Relaxed structures: Ga2S3

In Ga2S3, one Ga atom in 12 (site 1 of 2) was replaced by Mn or Sb. All runs used one cell of 30 atoms, in which the atoms and the lattice relaxed.

Mn substituting for Ga (site 1 of 2) in Ga2S3 (P61), 1 in 12, spin-polarized, relaxed in HSE06:
30
Lattice="6.5464 0.0046 0.031 -3.2696 5.6544 -0.0507 0.086 -0.1143 18.1259" pbc="T T T"
Mn -0.965 1.763 0.12
S 1.385 1.622 0.392
S -2.199 3.806 0.639
S 1.008 5.43 0.698
Ga 4.353 3.564 2.933
Ga 1.135 5.582 2.972
S 5.493 1.779 3.616
S 2.182 3.643 3.729
S -1.086 5.488 3.68
Ga 2.19 3.747 6.048
Ga -0.921 5.481 5.975
S 1.19 1.746 6.719
S 4.402 3.658 6.752
S 1.118 5.516 6.82
Ga 1.269 1.91 9.027
Ga 4.335 3.723 9.074
S -0.965 1.871 9.736
S 2.241 -0.06 9.777
S 2.287 3.666 9.893
Ga 2.167 -0.065 12.092
Ga -1.069 2.031 12.051
S 4.376 0.1 12.805
S 1.132 1.89 12.77
S -2.057 3.809 12.917
Ga 4.276 0.14 15.138
Ga 1.055 1.884 15.076
S 2.131 3.845 15.715
S -1.094 1.937 15.804
S 2.187 0.197 16.039
Ga 2.271 3.554 18.04

Mn substituting for Ga (site 1 of 2) in Ga2S3 (P61), 1 in 12, spin-polarized, relaxed in PBEsol:
30
Lattice="6.4195 -0.0124 -0.0183 -3.2206 5.5396 -0.013 -0.0515 -0.0713 17.9674" pbc="T T T"
Mn -1 1.847 0.024
S 1.092 1.689 0.6
S 4.212 3.712 0.622
S 0.934 5.501 0.669
Ga 4.216 3.481 2.907
Ga 1.044 5.513 2.96
S 2.011 3.517 3.631
S -1.191 5.468 3.631
S 5.302 1.76 3.768
Ga -0.986 5.38 5.925
Ga 2.072 3.656 5.954
S 1.018 1.699 6.637
S 4.279 3.498 6.637
S 1.049 5.43 6.779
Ga 1.179 1.873 8.937
Ga 4.197 3.646 8.954
S -1.04 1.763 9.635
S -0.98 5.486 9.649
S 2.156 3.657 9.794
Ga -1.087 1.978 11.938
Ga -1.134 5.48 11.969
S 4.317 0.004 12.642
S 1.117 1.93 12.64
S -2.142 3.708 12.817
Ga 4.127 0.112 14.956
Ga 1.035 1.817 14.956
S 2.115 3.77 15.601
S -1.138 1.988 15.688
S 2.079 0.055 15.806
Ga 1.956 3.553 17.901

Mn substituting for Ga (site 1 of 2) in Ga2S3 (P61), 1 in 12, spin-polarized, relaxed in r2SCAN:
30
Lattice="6.5019 -0.0016 0.0064 -3.2525 5.6104 -0.0279 0.0173 -0.0799 18.1119" pbc="T T T"
Mn -0.976 1.836 0.041
S 1.217 1.715 0.591
S 4.287 3.778 0.663
S 0.991 5.494 0.698
Ga 4.307 3.541 2.937
Ga 1.103 5.578 2.976
S 5.396 1.785 3.731
S 2.12 3.617 3.702
S -1.124 5.486 3.68
Ga 2.142 3.723 6.021
Ga -0.948 5.453 5.973
S 1.128 1.738 6.703
S 4.35 3.615 6.727
S 1.086 5.484 6.824
Ga 1.228 1.905 9.007
Ga 4.278 3.701 9.044
S -0.997 1.841 9.721
S -1.025 5.561 9.727
S 2.234 3.666 9.871
Ga -1.083 2.01 12.033
Ga -1.121 5.55 12.042
S 4.35 0.061 12.759
S 1.116 1.9 12.756
S -2.099 3.771 12.896
Ga 4.209 0.112 15.085
Ga 1.052 1.839 15.067
S 2.108 3.804 15.729
S -1.118 1.939 15.774
S 2.149 0.121 15.963
Ga 2.122 3.592 18.053

Sb substituting for Ga (site 1 of 2) in Ga2S3 (P61), 1 in 12, relaxed in HSE06:
30
Lattice="6.5552 -0.0663 -0.1832 -3.3345 5.6887 0.1351 -0.5179 0.1447 18.6561" pbc="T T T"
Ga 1.603 3.799 -0.007
S 3.881 -0.019 0.784
S 0.433 2.073 0.8
S 3.724 3.973 0.921
Ga 4.089 0.046 3.116
Ga 3.941 3.642 3.18
S 5.062 1.875 3.882
S 1.775 3.779 3.971
S -1.464 5.643 4.008
Ga 1.861 3.865 6.297
Ga -1.24 5.636 6.318
S 0.916 1.833 6.934
S 4.101 3.746 6.901
S 0.806 5.61 7.142
Ga 1.047 1.986 9.246
Ga -2.423 3.833 9.417
S -1.149 1.98 10.053
S 2.094 3.739 10.075
S -1.261 5.722 10.083
Ga -1.15 2.097 12.389
Ga -1.278 5.67 12.4
S 1.088 1.949 13.037
S 0.981 5.72 12.971
S -2.212 3.852 13.229
Ga 0.858 5.751 15.278
Ga 1.042 1.839 15.373
S -1.126 1.916 15.901
S 2.215 0.145 16.175
S 1.774 3.879 16.372
Sb 4.301 2.186 18.201

Sb substituting for Ga (site 1 of 2) in Ga2S3 (P61), 1 in 12, relaxed in PBEsol:
30
Lattice="6.4041 -0.0485 -0.1742 -3.2443 5.5838 0.093 -0.485 0.0183 18.521" pbc="T T T"
Ga 1.576 3.688 -0.005
S 0.509 1.857 0.697
S 3.7 3.938 0.889
S 0.427 5.476 0.906
Ga 3.892 3.517 3.14
Ga 0.762 5.555 3.209
S 5.063 1.778 3.825
S 1.718 3.566 3.906
S -1.452 5.538 3.958
Ga 1.845 3.727 6.228
Ga -1.197 5.482 6.256
S 4.076 3.551 6.823
S 0.819 1.745 6.884
S 0.861 5.526 7.047
Ga 1.025 1.904 9.185
Ga -2.348 3.714 9.329
S -1.114 5.57 9.947
S -1.156 1.822 9.985
S 2.015 3.702 9.989
Ga -1.12 2.014 12.313
Ga -1.217 5.536 12.264
S 1.129 1.953 12.92
S 1.033 5.514 12.851
S -2.235 3.766 13.094
Ga 4.113 0.031 15.059
Ga 1.031 1.799 15.255
S -1.158 1.979 15.7
S 2.131 0.065 16.091
S 1.85 3.781 16.251
Sb 4.198 1.947 18.049

Sb substituting for Ga (site 1 of 2) in Ga2S3 (P61), 1 in 12, relaxed in r2SCAN:
30
Lattice="6.4907 -0.0582 -0.1735 -3.2955 5.6488 0.1122 -0.4857 0.0839 18.6547" pbc="T T T"
Ga 1.621 3.752 -0.004
S 0.511 1.964 0.745
S 3.735 3.964 0.922
S 0.516 5.572 0.927
Ga 4.066 0.006 3.134
Ga 3.934 3.589 3.176
S 5.075 1.83 3.857
S 1.769 3.691 3.964
S -1.444 5.593 4.004
Ga 1.863 3.807 6.288
Ga -1.213 5.574 6.31
S 0.889 1.796 6.939
S 4.096 3.672 6.898
S 0.838 5.577 7.111
Ga 1.038 1.952 9.249
Ga -2.391 3.786 9.404
S -1.15 1.92 10.054
S 2.06 3.725 10.06
S -1.207 5.663 10.06
Ga -1.141 2.063 12.387
Ga -1.254 5.616 12.378
S 1.098 1.945 13.028
S 0.997 5.644 12.964
S -2.224 3.817 13.198
Ga 4.156 0.048 15.16
Ga 1.042 1.826 15.366
S -1.134 1.94 15.858
S 2.171 0.107 16.175
S 1.818 3.842 16.361
Sb 4.308 2.068 18.212
